Computed properties of PbTi2SnO6 (P4/mmm)

The starting structure is that of PbTiO3 (Pm-3m), with 1/2 of the Pb replaced by Sn in one ordered arrangement.

PBEsol: plane-wave DFT, gave the structure
HSE06: hybrid DFT, at the PBEsol geometry
PET-OMat-S: machine-learned potential, relaxed for itself

Computing times, on virtual CPUs of a shared Intel Xeon (Granite Rapids) server
Method | k-points | One run
PBEsol | 8×8×4 | 43 s on 1 CPU
r2SCAN+rVV10 | 8×8×4 | 36 s on 1 CPU
HSE06 | 5×5×2 | 2.8 min on 1 CPU
PET-OMat-S | n/a | under 1 s on 1 CPU
One run is the wall time to compute the 10-atom cell from scratch, at fixed geometry with those k-points, plus any analysis of its bands, orbitals and charges, which differs between methods.

A machine-learned potential finds that this structure, once disturbed, distorts and gains at least 75 meV per atom. The HSE06 k-mesh misses a band edge, which was reached by a step of 0.39 eV along the PBEsol bands. Spin-orbit coupling is left out of the properties listed below, though the crystal holds Pb.

{"space_group": "P4/mmm (No. 123)", "abc_angstrom": [3.91, 3.91, 7.818], "angles": [90, 90, 90], "sites": [["O", "1c", 0.5, 0.5, 0], ["O", "4i", 0, 0.5, 0.2524], ["O", "1d", 0.5, 0.5, 0.5], ["Ti", "2h", 0.5, 0.5, 0.2513], ["Sn", "1b", 0, 0, 0.5], ["Pb", "1a", 0, 0, 0]]}

Ti has 6 O at 1.94 to 1.96 Å.

Property | Method and value
Band gap (eV) | PBEsol gives 1.20, HSE06 gives 2.23
Formation energy (eV/atom) | PBEsol gives −2.324
Volume per atom (Å³) | PBEsol gives 11.95, PET-OMat-S gives 12.42
Harmonic-mean hole mass (m_e) | PBEsol gives 0.39

In PBEsol the gap is nearly direct; the valence edge is mainly O p and Sn s; the conduction edge is mainly Ti d.

At 0 K, PET-OMat-S finds it unstable, with imaginary vibration at the zone centre (down to 196i cm⁻¹).